Relaxed structures: Mo2SSe2Te

A uniaxial stress strained Mo2SSe2Te along [001]. Positive strain is tensile. Indices refer to the conventional cell of the ordered crystal (Cm). On the hexagonal axes of the simpler crystal in which S and Se aren't told apart, [001] is of the type <10-10>. The atoms and the rest of the lattice relaxed, so that the only stress is the imposed one.

Mo2SSe2Te (Cm), -1.2% uniaxial strain along [001], relaxed in r2SCAN+D3(BJ) (VASP):
{"group": "Cm", "cell": {"a": 26.969, "b": 3.331, "c": 5.68, "beta": 102.15}, "sites": [["Mo", "2a", 0.1307, 0, 0.4629], ["Mo", "2a", 0.1307, 0.5, 0.9643], ["Mo", "2a", 0.3726, 0, 0.3734], ["Mo", "2a", 0.3726, 0.5, 0.8732], ["S", "2a", 0.3162, 0.5, 0.1506], ["S", "2a", 0.429, 0, 0.7633], ["Se", "2a", 0.1928, 0.5, 0.6915], ["Se", "2a", 0.1931, 0, 0.1909], ["Se", "2a", 0.3088, 0, 0.6443], ["Se", "2a", 0.4362, 0.5, 0.2716], ["Te", "2a", 0.0584, 0, 0.0564], ["Te", "2a", 0.0588, 0.5, 0.5578]]}

Mo2SSe2Te (Cm), -1.2% uniaxial strain along [001], relaxed in PBE+D3(BJ) (VASP):
{"group": "Cm", "cell": {"a": 26.352, "b": 3.305, "c": 5.635, "beta": 102.33}, "sites": [["Mo", "2a", 0.1303, 0, 0.4621], ["Mo", "2a", 0.1304, 0.5, 0.9644], ["Mo", "2a", 0.373, 0, 0.3738], ["Mo", "2a", 0.3732, 0.5, 0.8737], ["S", "2a", 0.3147, 0.5, 0.1491], ["S", "2a", 0.4314, 0, 0.7656], ["Se", "2a", 0.1946, 0.5, 0.6934], ["Se", "2a", 0.1951, 0, 0.1926], ["Se", "2a", 0.3071, 0, 0.6428], ["Se", "2a", 0.4388, 0.5, 0.2744], ["Te", "2a", 0.0554, 0, 0.0529], ["Te", "2a", 0.056, 0.5, 0.5552]]}

Mo2SSe2Te (Cm), +1.2% uniaxial strain along [001], relaxed in r2SCAN+D3(BJ) (VASP):
{"group": "Cm", "cell": {"a": 26.896, "b": 3.313, "c": 5.818, "beta": 102.49}, "sites": [["Mo", "2a", 0.1307, 0, 0.4634], ["Mo", "2a", 0.1307, 0.5, 0.9647], ["Mo", "2a", 0.3726, 0, 0.3725], ["Mo", "2a", 0.3726, 0.5, 0.8723], ["S", "2a", 0.3163, 0.5, 0.1482], ["S", "2a", 0.4289, 0, 0.7607], ["Se", "2a", 0.1926, 0.5, 0.6941], ["Se", "2a", 0.1929, 0, 0.1935], ["Se", "2a", 0.3089, 0, 0.6419], ["Se", "2a", 0.4361, 0.5, 0.2691], ["Te", "2a", 0.0586, 0, 0.0591], ["Te", "2a", 0.059, 0.5, 0.5606]]}

Mo2SSe2Te (Cm), +1.2% uniaxial strain along [001], relaxed in PBE+D3(BJ) (VASP):
{"group": "Cm", "cell": {"a": 26.285, "b": 3.289, "c": 5.772, "beta": 102.68}, "sites": [["Mo", "2a", 0.1303, 0, 0.4623], ["Mo", "2a", 0.1304, 0.5, 0.9644], ["Mo", "2a", 0.373, 0, 0.3733], ["Mo", "2a", 0.3732, 0.5, 0.8732], ["S", "2a", 0.3149, 0.5, 0.1469], ["S", "2a", 0.4312, 0, 0.7632], ["Se", "2a", 0.1944, 0.5, 0.6957], ["Se", "2a", 0.1948, 0, 0.195], ["Se", "2a", 0.3073, 0, 0.6407], ["Se", "2a", 0.4386, 0.5, 0.272], ["Te", "2a", 0.0557, 0, 0.0555], ["Te", "2a", 0.0562, 0.5, 0.5577]]}

Mo2SSe2Te (Cm), +2.4% uniaxial strain along [001], relaxed in r2SCAN+D3(BJ) (VASP):
{"group": "Cm", "cell": {"a": 26.856, "b": 3.305, "c": 5.887, "beta": 102.66}, "sites": [["Mo", "2a", 0.1307, 0, 0.464], ["Mo", "2a", 0.1307, 0.5, 0.9652], ["Mo", "2a", 0.3726, 0, 0.3717], ["Mo", "2a", 0.3726, 0.5, 0.8716], ["S", "2a", 0.3163, 0.5, 0.1469], ["S", "2a", 0.4288, 0, 0.7592], ["Se", "2a", 0.1926, 0.5, 0.6955], ["Se", "2a", 0.1928, 0, 0.1949], ["Se", "2a", 0.309, 0, 0.6406], ["Se", "2a", 0.4361, 0.5, 0.2676], ["Te", "2a", 0.0588, 0, 0.0606], ["Te", "2a", 0.0591, 0.5, 0.5622]]}

Mo2SSe2Te (Cm), +2.4% uniaxial strain along [001], relaxed in PBE+D3(BJ) (VASP):
{"group": "Cm", "cell": {"a": 26.25, "b": 3.281, "c": 5.841, "beta": 102.85}, "sites": [["Mo", "2a", 0.1268, 0, 0.1263], ["Mo", "2a", 0.127, 0.5, 0.6268], ["Mo", "2a", 0.3696, 0, 0.7039], ["Mo", "2a", 0.3697, 0.5, 0.2021], ["S", "2a", 0.0689, 0.5, 0.8995], ["S", "2a", 0.185, 0, 0.5157], ["Se", "2a", 0.0614, 0, 0.3936], ["Se", "2a", 0.1927, 0.5, 0.0247], ["Se", "2a", 0.3053, 0.5, 0.807], ["Se", "2a", 0.3057, 0, 0.3085], ["Te", "2a", 0.4437, 0, 0.4466], ["Te", "2a", 0.4442, 0.5, 0.9453]]}

Mo2SSe2Te (Cm), +2.4% uniaxial strain along [001], other dimensions held, relaxed in r2SCAN+D3(BJ) (VASP):
{"group": "Cm", "cell": {"a": 26.964, "b": 3.322, "c": 5.887, "beta": 102.6}, "sites": [["Mo", "2a", 0.1307, 0, 0.464], ["Mo", "2a", 0.1308, 0.5, 0.9651], ["Mo", "2a", 0.3725, 0.5, 0.8716], ["Mo", "2a", 0.3725, 0, 0.3718], ["S", "2a", 0.3166, 0.5, 0.1475], ["S", "2a", 0.4284, 0, 0.7592], ["Se", "2a", 0.1923, 0.5, 0.6948], ["Se", "2a", 0.1925, 0, 0.1942], ["Se", "2a", 0.3092, 0, 0.6412], ["Se", "2a", 0.4357, 0.5, 0.2676], ["Te", "2a", 0.0592, 0, 0.0608], ["Te", "2a", 0.0595, 0.5, 0.5621]]}

Mo2SSe2Te (Cm), +2.4% uniaxial strain along [001], other dimensions held, relaxed in PBE+D3(BJ) (VASP):
{"group": "Cm", "cell": {"a": 26.349, "b": 3.296, "c": 5.841, "beta": 102.8}, "sites": [["Mo", "2a", 0.1303, 0, 0.4628], ["Mo", "2a", 0.1304, 0.5, 0.9647], ["Mo", "2a", 0.373, 0, 0.3728], ["Mo", "2a", 0.3732, 0.5, 0.8727], ["S", "2a", 0.3153, 0.5, 0.1463], ["S", "2a", 0.4308, 0, 0.7618], ["Se", "2a", 0.194, 0.5, 0.6962], ["Se", "2a", 0.1944, 0, 0.1956], ["Se", "2a", 0.3076, 0, 0.6401], ["Se", "2a", 0.4383, 0.5, 0.2707], ["Te", "2a", 0.0562, 0, 0.0571], ["Te", "2a", 0.0566, 0.5, 0.5592]]}
